Relaxed structures: Li2SbNbO6

A uniaxial stress strained Li2SbNbO6 along [11-20]. Positive strain is tensile. The atoms and the rest of the lattice relaxed, so that the only stress is the imposed one.

Li2SbNbO6 (R-3), -2% uniaxial strain along [11-20], relaxed in PBEsol:
{"group": "P-1", "cell": {"a": 5.045, "b": 5.131, "c": 5.452, "alpha": 90.38, "beta": 117.52, "gamma": 119.44}, "sites": [["Li", "2i", 0.4374, 0.7172, 0.1537], ["Nb", "1a", 0, 0, 0], ["O", "2i", 0.1179, 0.7413, 0.241], ["O", "2i", 0.1357, 0.8757, 0.7577], ["O", "2i", 0.4981, 0.3759, 0.2395], ["Sb", "1g", 0, 0.5, 0.5]]}

Li2SbNbO6 (R-3), -1% uniaxial strain along [11-20], relaxed in PBEsol:
{"group": "P-1", "cell": {"a": 5.097, "b": 5.139, "c": 5.455, "alpha": 62.21, "beta": 62.17, "gamma": 60.27}, "sites": [["Li", "2i", 0.2794, 0.2809, 0.1583], ["Nb", "1a", 0, 0, 0], ["O", "2i", 0.1239, 0.3751, 0.7597], ["O", "2i", 0.2592, 0.8751, 0.2418], ["O", "2i", 0.3755, 0.7413, 0.7589], ["Sb", "1h", 0.5, 0.5, 0.5]]}

Li2SbNbO6 (R-3), +1% uniaxial strain along [11-20], relaxed in PBEsol:
{"group": "P-1", "cell": {"a": 5.158, "b": 5.158, "c": 5.435, "alpha": 61.99, "beta": 61.97, "gamma": 60.54}, "sites": [["Li", "2i", 0.2782, 0.2764, 0.1686], ["Nb", "1a", 0, 0, 0], ["O", "2i", 0.127, 0.7417, 0.7577], ["O", "2i", 0.2578, 0.6274, 0.2409], ["O", "2i", 0.3731, 0.1268, 0.7584], ["Sb", "1h", 0.5, 0.5, 0.5]]}

Li2SbNbO6 (R-3), +2% uniaxial strain along [11-20], relaxed in PBEsol:
{"group": "P-1", "cell": {"a": 5.168, "b": 5.168, "c": 5.412, "alpha": 62.12, "beta": 62.09, "gamma": 61.07}, "sites": [["Li", "2i", 0.2774, 0.2738, 0.1738], ["Nb", "1a", 0, 0, 0], ["O", "2i", 0.1285, 0.7423, 0.7565], ["O", "2i", 0.2572, 0.629, 0.2404], ["O", "2i", 0.3717, 0.1283, 0.7583], ["Sb", "1h", 0.5, 0.5, 0.5]]}

Li2SbNbO6 (R-3), +2% uniaxial strain along [11-20], other dimensions held, relaxed in PBEsol:
{"group": "P-1", "cell": {"a": 5.174, "b": 5.174, "c": 5.457, "alpha": 62.01, "beta": 62.01, "gamma": 60.99}, "sites": [["Li", "2i", 0.2776, 0.2763, 0.1704], ["Nb", "1a", 0, 0, 0], ["O", "2i", 0.1302, 0.741, 0.7584], ["O", "2i", 0.2565, 0.6304, 0.2413], ["O", "2i", 0.3716, 0.1284, 0.7587], ["Sb", "1h", 0.5, 0.5, 0.5]]}
